Relaxed structures: Pt

In pure Pt, a fraction x of the Pt atoms was replaced by Ru. Every composition used one cell of 4 atoms, and the atoms and the lattice relaxed.

RuPt (P4/mmm), relaxed in r2SCAN (VASP):
{"group": "P4/mmm", "cell": {"a": 2.718, "c": 3.896}, "sites": [["Pt", "1d", 0.5, 0.5, 0.5], ["Ru", "1a", 0, 0, 0]]}

RuPt (P4/mmm), relaxed in r2SCAN+rVV10 (VASP):
{"group": "P4/mmm", "cell": {"a": 2.711, "c": 3.886}, "sites": [["Pt", "1d", 0.5, 0.5, 0.5], ["Ru", "1a", 0, 0, 0]]}

Ru3Pt (Pm-3m), relaxed in r2SCAN (VASP):
{"group": "Pm-3m", "cell": {"a": 3.823}, "sites": [["Pt", "1b", 0.5, 0.5, 0.5], ["Ru", "3d", 0, 0, 0.5]]}
